Relaxed structures: BaSrHf2O6

In BaSrHf2O6, every Hf atom was replaced by Ti or Zr. Each began in the structure of BaSrHf2O6, and the atoms and the lattice relaxed within its symmetry.

BaSrTi2O6 (P4/mmm), held on the lattice of BaSrHf2O6, relaxed in PBE (VASP):
{"group": "P4/mmm", "cell": {"a": 4.17, "c": 8.339}, "sites": [["Ba", "1a", 0, 0, 0], ["O", "1c", 0.5, 0.5, 0], ["O", "1d", 0.5, 0.5, 0.5], ["O", "4i", 0, 0.5, 0.2596], ["Sr", "1b", 0, 0, 0.5], ["Ti", "2h", 0.5, 0.5, 0.2576]]}
